Relaxed structures: MoO2

The crystal structure of MoO2 was changed from Fd-3m to anatase, P-3m1, fluorite or rutile. The composition was held, and the atoms and the lattice relaxed within each structure's symmetry.

MoO2 (Fd-3m), relaxed in r2SCAN+D3(BJ) (VASP):
{"group": "Fd-3m", "origin": 2, "cell": {"a": 8.161}, "sites": [["Mo", "16d", 0, 0, 0.5], ["O", "32e", 0.0001, 0.0001, 0.7499]]}

MoO2 (Fd-3m), relaxed in rev-vdW-DF2 (VASP):
{"group": "Fd-3m", "origin": 2, "cell": {"a": 8.172}, "sites": [["Mo", "16d", 0, 0, 0.5], ["O", "32e", 0.0006, 0.0006, 0.2494]]}

MoO2 (I41/amd), spin-polarized, relaxed in r2SCAN+D3(BJ) (VASP):
{"group": "I4_1/amd", "origin": 2, "cell": {"a": 3.902, "c": 10.148}, "sites": [["Mo", "4a", 0, 0.25, 0.875], ["O", "8e", 0, 0.25, 0.079]]}

MoO2 (I41/amd), spin-polarized, relaxed in rev-vdW-DF2 (VASP):
{"group": "I4_1/amd", "origin": 2, "cell": {"a": 3.903, "c": 10.189}, "sites": [["Mo", "4a", 0, 0.25, 0.875], ["O", "8e", 0, 0.25, 0.0781]]}

MoO2 (P-3m1), relaxed in r2SCAN+D3(BJ) (VASP):
{"group": "P-3m1", "cell": {"a": 2.903, "c": 4.736}, "sites": [["Mo", "1b", 0, 0, 0.5], ["O", "2d", "1/3", "2/3", 0.744]]}

MoO2 (P-3m1), relaxed in rev-vdW-DF2 (VASP):
{"group": "P-3m1", "cell": {"a": 2.901, "c": 4.768}, "sites": [["Mo", "1b", 0, 0, 0.5], ["O", "2d", "1/3", "2/3", 0.7457]]}

MoO2 (Fm-3m), spin-polarized, relaxed in r2SCAN+D3(BJ) (VASP):
{"group": "Fm-3m", "cell": {"a": 4.919}, "sites": [["Mo", "4a", 0, 0, 0], ["O", "8c", 0.25, 0.25, 0.25]]}

MoO2 (Fm-3m), spin-polarized, relaxed in rev-vdW-DF2 (VASP):
{"group": "Fm-3m", "cell": {"a": 4.931}, "sites": [["Mo", "4a", 0, 0, 0], ["O", "8c", 0.25, 0.25, 0.25]]}

MoO2 (P42/mnm), spin-polarized, relaxed in r2SCAN+D3(BJ) (VASP):
{"group": "P4_2/mnm", "cell": {"a": 4.627, "c": 3.191}, "sites": [["Mo", "2a", 0, 0, 0], ["O", "4f", 0.1951, 0.8049, 0.5]]}

MoO2 (P42/mnm), spin-polarized, relaxed in rev-vdW-DF2 (VASP):
{"group": "P4_2/mnm", "cell": {"a": 4.643, "c": 3.187}, "sites": [["Mo", "2a", 0, 0, 0], ["O", "4f", 0.1951, 0.8049, 0.5]]}
